Relaxed structures: Hf2SnSe6

One point defect at a time was put into Hf2SnSe6: Se vacancy (next to 3 Hf); Se interstitial. The perfect cell has 27 atoms. Its lattice was held, and the atoms relaxed.

Hf2SnSe6 (C2/m), relaxed in r2SCAN+D3(BJ) (our DFT code):
{"group": "C2/m", "cell": {"a": 14.049, "b": 3.771, "c": 9.13, "beta": 105.9}, "sites": [["Hf", "4i", 0.1626, 0, 0.3447], ["Se", "4i", 0.0252, 0.5, 0.3111], ["Se", "4i", 0.1404, 0, 0.0364], ["Se", "4i", 0.1994, 0, 0.6432], ["Sn", "2b", 0, 0.5, 0]]}

Hf2SnSe6 (C2/m), relaxed in rVV10 (our DFT code):
{"group": "C2/m", "cell": {"a": 13.982, "b": 3.832, "c": 9.196, "beta": 104.52}, "sites": [["Hf", "4i", 0.1624, 0, 0.3469], ["Se", "4i", 0.0238, 0.5, 0.3162], ["Se", "4i", 0.145, 0, 0.0376], ["Se", "4i", 0.1975, 0, 0.6454], ["Sn", "2b", 0, 0.5, 0]]}

Hf2SnSe6 (C2/m), relaxed in r2SCAN+D3(BJ)-ATM (our DFT code):
{"group": "C2/m", "cell": {"a": 14.133, "b": 3.775, "c": 9.171, "beta": 106.24}, "sites": [["Hf", "4i", 0.1624, 0, 0.3448], ["Se", "4i", 0.0258, 0.5, 0.3105], ["Se", "4i", 0.1398, 0, 0.0373], ["Se", "4i", 0.2002, 0, 0.6426], ["Sn", "2b", 0, 0.5, 0]]}

Hf2SnSe6 (C2/m), relaxed in optB88-vdW (CP2K):
{"group": "C2/m", "cell": {"a": 14.125, "b": 3.818, "c": 9.239, "beta": 105.59}, "sites": [["Hf", "4i", 0.1623, 0, 0.3473], ["Se", "4i", 0.0256, 0.5, 0.3161], ["Se", "4i", 0.1439, 0, 0.0403], ["Se", "4i", 0.1995, 0, 0.6437], ["Sn", "2b", 0, 0.5, 0]]}

A neutral Se vacancy (next to 3 Hf) in Hf2SnSe6 (C2/m), 27-atom cell, relaxed in r2SCAN+D3(BJ) (our DFT code):
26
Lattice="7.024 -5.6561 0.0781 7.024 5.6561 0.0781 -2.5988 0 8.7524" pbc="T T T"
Sn 6.957 3.771 0.133
Sn 6.916 -3.794 0.156
Sn 6.916 0.024 0.156
Se 8.996 -1.885 0.267
Se 1.871 0.001 0.356
Se 8.895 1.885 0.435
Hf 8.557 -1.885 2.697
Se 6.674 -3.714 2.912
Se 6.674 -0.056 2.912
Se 6.624 3.771 2.856
Hf 1.476 -0.007 2.986
Hf 8.5 1.892 3.064
Se 3.361 -1.885 3.209
Se 3.322 1.949 3.281
Se 10.346 -0.063 3.359
Se 1.086 0.07 5.643
Se 8.11 1.816 5.721
Hf 2.85 -1.885 5.81
Hf 3.198 1.648 5.875
Hf 10.222 0.238 5.953
Se 4.902 -3.638 6.097
Se 4.902 -0.133 6.097
Se 4.707 3.771 6.089
Se 2.408 1.923 8.392
Se 2.441 -1.885 8.459
Se 9.432 -0.038 8.47

A neutral Se vacancy (next to 3 Hf) in Hf2SnSe6 (C2/m), 27-atom cell, relaxed in rVV10 (our DFT code):
26
Lattice="6.9893 -5.7478 0.1507 6.9893 5.7478 0.1507 -2.4966 0 8.8504" pbc="T T T"
Sn 6.931 3.832 0.198
Sn 6.841 -3.858 0.256
Sn 6.841 0.026 0.256
Se 8.992 -1.916 0.359
Se 1.927 0.011 0.381
Se 8.916 1.905 0.531
Hf 8.543 -1.916 2.825
Hf 1.497 -0.009 3.045
Se 6.592 3.832 3.003
Se 6.639 -3.774 3.083
Se 6.639 -0.057 3.083
Hf 8.486 1.925 3.196
Se 3.411 -1.916 3.273
Se 3.372 1.98 3.343
Se 10.361 -0.064 3.494
Se 1.119 0.066 5.748
Hf 2.906 -1.916 5.913
Se 8.108 1.85 5.899
Hf 3.264 1.67 5.975
Hf 10.253 0.246 6.126
Se 4.986 -3.69 6.204
Se 4.986 -0.142 6.204
Se 4.787 3.832 6.176
Se 2.408 1.977 8.514
Se 2.412 -1.916 8.605
Se 9.397 -0.061 8.664

A neutral Se vacancy (next to 3 Hf) in Hf2SnSe6 (C2/m), 27-atom cell, relaxed in r2SCAN+D3(BJ)-ATM (our DFT code):
26
Lattice="7.0662 -5.6625 0.0591 7.0662 5.6625 0.0591 -2.6384 0 8.7838" pbc="T T T"
Sn 6.96 -3.8 0.136
Sn 6.96 0.025 0.136
Sn 6.995 3.775 0.116
Se 9.042 -1.888 0.249
Se 1.87 -0.002 0.36
Se 8.937 1.889 0.419
Hf 8.601 -1.888 2.68
Se 6.665 3.775 2.842
Se 6.718 -3.718 2.894
Se 6.718 -0.057 2.894
Hf 1.476 -0.007 2.99
Hf 8.542 1.894 3.049
Se 3.362 -1.888 3.214
Se 10.388 -0.063 3.347
Se 3.322 1.95 3.287
Se 1.089 0.069 5.649
Se 8.155 1.818 5.709
Hf 2.852 -1.888 5.817
Hf 10.268 0.239 5.942
Hf 3.202 1.649 5.883
Se 4.905 -3.642 6.104
Se 4.905 -0.133 6.104
Se 4.707 3.775 6.1
Se 2.409 1.923 8.402
Se 2.447 -1.888 8.468
Se 9.476 -0.036 8.461

A neutral Se vacancy (next to 3 Hf) in Hf2SnSe6 (C2/m), 27-atom cell, relaxed in optB88-vdW (CP2K):
26
Lattice="7.0619 -5.7269 0.0911 7.0619 5.7269 0.0911 -2.5979 0 8.8666" pbc="T T T"
Sn 6.998 3.818 0.138
Sn 6.909 -3.844 0.203
Sn 6.909 0.026 0.203
Se 9.059 -1.909 0.318
Se 1.923 0.01 0.385
Se 8.984 1.899 0.476
Hf 8.613 -1.909 2.769
Se 6.667 3.818 2.944
Se 6.721 -3.761 3.029
Se 6.721 -0.057 3.029
Hf 1.492 -0.013 3.03
Hf 8.554 1.921 3.121
Se 3.398 -1.909 3.254
Se 3.361 1.964 3.319
Se 10.423 -0.055 3.41
Se 1.114 0.054 5.713
Se 8.176 1.855 5.805
Hf 2.905 -1.909 5.876
Hf 3.235 1.666 5.94
Hf 10.297 0.243 6.031
Se 4.755 3.818 6.13
Se 4.953 -3.687 6.163
Se 4.953 -0.131 6.163
Se 2.389 -1.909 8.548
Se 2.376 1.969 8.46
Se 9.438 -0.06 8.551

A neutral Se interstitial in Hf2SnSe6 (C2/m), 27-atom cell, relaxed in r2SCAN+D3(BJ) (our DFT code):
28
Lattice="7.024 -5.6561 0.0781 7.024 5.6561 0.0781 -2.5988 0 8.7524" pbc="T T T"
Sn 6.935 -3.846 0.077
Sn 6.935 3.846 0.077
Se 1.876 0 0.392
Sn 6.435 0 0.354
Se 9.068 -2.317 0.509
Se 9.068 2.317 0.509
Se 6.536 -3.762 2.822
Se 6.536 3.762 2.822
Se 6.572 0 2.894
Hf 1.321 0 3.039
Hf 8.464 -1.952 3.158
Se 3.29 -1.851 3.201
Se 10.287 0 3.236
Se 3.29 1.851 3.201
Hf 8.464 1.952 3.158
Se 8.055 -1.885 5.713
Se 1.002 0 5.674
Se 8.055 1.885 5.713
Hf 2.94 -1.837 5.788
Se 4.714 0 5.837
Hf 2.94 1.837 5.788
Hf 10.003 0 5.856
Se 4.775 -3.759 6.114
Se 4.775 3.759 6.114
Se 6.311 0 8.431
Se 2.398 -1.973 8.483
Se 9.44 0 8.53
Se 2.398 1.973 8.483

A neutral Se interstitial in Hf2SnSe6 (C2/m), 27-atom cell, relaxed in rVV10 (our DFT code):
28
Lattice="6.9893 -5.7478 0.1507 6.9893 5.7478 0.1507 -2.4966 0 8.8504" pbc="T T T"
Se 2.068 0 0.468
Sn 6.154 0 0.5
Se 9.197 -2.085 0.707
Se 9.197 2.085 0.707
Se 6.53 -3.805 2.959
Se 6.53 3.805 2.959
Hf 1.318 0 3.082
Se 6.511 0 3.06
Se 3.332 -1.916 3.247
Se 3.332 1.916 3.247
Hf 8.448 -1.961 3.365
Se 10.309 0 3.435
Hf 8.448 1.961 3.365
Se 1.008 0 5.764
Hf 2.934 -1.889 5.885
Se 8.014 -1.904 5.932
Se 4.76 0 5.864
Hf 2.934 1.889 5.885
Se 8.014 1.904 5.932
Hf 10.056 0 6.105
Se 4.852 -3.787 6.156
Se 4.852 3.787 6.156
Se 6.156 0 8.354
Se 2.377 -2.069 8.585
Se 2.377 2.069 8.585
Se 9.488 0 8.736
Sn 4.528 -3.903 8.969
Sn 4.528 3.903 8.969

A neutral Se interstitial in Hf2SnSe6 (C2/m), 27-atom cell, relaxed in r2SCAN+D3(BJ)-ATM (our DFT code):
28
Lattice="7.0662 -5.6625 0.0591 7.0662 5.6625 0.0591 -2.6384 0 8.7838" pbc="T T T"
Sn 6.484 0 0.331
Se 1.872 0 0.392
Se 9.113 -2.325 0.492
Se 9.113 2.325 0.492
Se 6.576 -3.766 2.806
Se 6.576 3.766 2.806
Se 6.613 0 2.874
Hf 1.317 0 3.044
Hf 8.506 -1.956 3.142
Hf 8.506 1.956 3.142
Se 3.289 -1.85 3.208
Se 10.328 0 3.223
Se 3.289 1.85 3.208
Se 8.099 -1.888 5.699
Se 1.004 0 5.68
Se 8.099 1.888 5.699
Hf 2.944 -1.839 5.796
Se 4.717 0 5.845
Hf 10.046 0 5.846
Hf 2.944 1.839 5.796
Se 4.777 -3.763 6.125
Se 4.777 3.763 6.125
Se 2.401 -1.973 8.495
Se 6.327 0 8.451
Se 9.482 0 8.521
Se 2.401 1.973 8.495
Sn 4.338 -3.849 8.841
Sn 4.338 3.849 8.841

A neutral Se interstitial in Hf2SnSe6 (C2/m), 27-atom cell, relaxed in optB88-vdW (CP2K):
28
Lattice="7.0619 -5.7269 0.0911 7.0619 5.7269 0.0911 -2.5979 0 8.8666" pbc="T T T"
Se 2.064 0 0.476
Sn 6.212 0 0.451
Se 9.284 -2.082 0.649
Se 9.284 2.082 0.649
Se 6.61 -3.789 2.9
Se 6.61 3.789 2.9
Se 6.588 0 3.001
Hf 1.315 0 3.068
Se 3.317 -1.908 3.236
Se 3.317 1.908 3.236
Hf 8.521 -1.955 3.282
Hf 8.521 1.955 3.282
Se 10.366 0 3.366
Se 1 0 5.732
Se 8.077 -1.9 5.836
Se 4.731 0 5.829
Se 8.077 1.9 5.836
Hf 2.913 -1.884 5.858
Hf 2.913 1.884 5.858
Hf 10.098 0 6.022
Se 4.818 -3.773 6.113
Se 4.818 3.773 6.113
Se 6.109 0 8.308
Se 2.341 -2.057 8.536
Se 2.341 2.057 8.536
Se 9.523 0 8.628
Sn 4.497 -3.885 8.924
Sn 4.497 3.885 8.924
